Monoclinic Ti3Al8 from first principles

This crystal was modelled from Nb3Al8 (C2/m; itself made from Mo3Al8 by substitution) by replacing Nb by Ti.

Our DFT code relaxed the cell in PBE, with our DFT code's soft PAW datasets, plane waves to 420 eV, Gaussian smearing of 0.1 eV. That geometry also served for r2SCAN+rVV10 (VASP). A copy was also relaxed with the machine-learned potential PET-OMat-S.

Computing times, on virtual CPUs of a shared Intel Xeon (Granite Rapids) server
Method | k-points | One run
PBE (our DFT code) | 9×9×3 | 72 s on 1 CPU
r2SCAN+rVV10 (VASP) | 9×9×3 | not given
PET-OMat-S | n/a | under 1 s on 1 CPU
One run is the wall time to compute the 11-atom cell from scratch, at fixed geometry with those k-points, plus any analysis of its bands, orbitals and charges, which differs between methods.

The density of states is a broadened average over interpolated bands, and can be 20% or more from the value at the Fermi level itself.

The crystal is monoclinic (C2/m). Its primitive cell in JSON:
{"lattice_angstrom": [[4.7457, -1.9209, -0.1191], [4.7457, 1.9209, -0.1191], [-2.2127, 0.0, 9.7556]], "species": ["Al", "Al", "Al", "Al", "Al", "Al", "Al", "Al", "Ti", "Ti", "Ti"], "fractional": [[0.2682, 0.2682, 0.9102], [0.7318, 0.7318, 0.0898], [0.4629, 0.4629, 0.1803], [0.5371, 0.5371, 0.8197], [0.1939, 0.1939, 0.274], [0.8061, 0.8061, 0.726], [0.359, 0.359, 0.5444], [0.641, 0.641, 0.4556], [0.0, 0.0, 0.0], [0.078, 0.078, 0.6402], [0.922, 0.922, 0.3598]]}

Property | Method and value
Formation energy (eV/atom) | PBE gives −0.349, PET-OMat-S gives −0.340
Volume per atom (Å³) | PBE gives 16.08, PET-OMat-S gives 16.03
Bulk modulus (GPa) | PET-OMat-S gives 103
Density of states within 0.4 eV of E_F (states/eV per atom) | PBE gives 0.54, r2SCAN+rVV10 gives 0.49

It has no band gap in PBE, and the states at the Fermi level are mainly Ti d.

At 0 K, PET-OMat-S finds no imaginary vibration in a supercell of 44 atoms.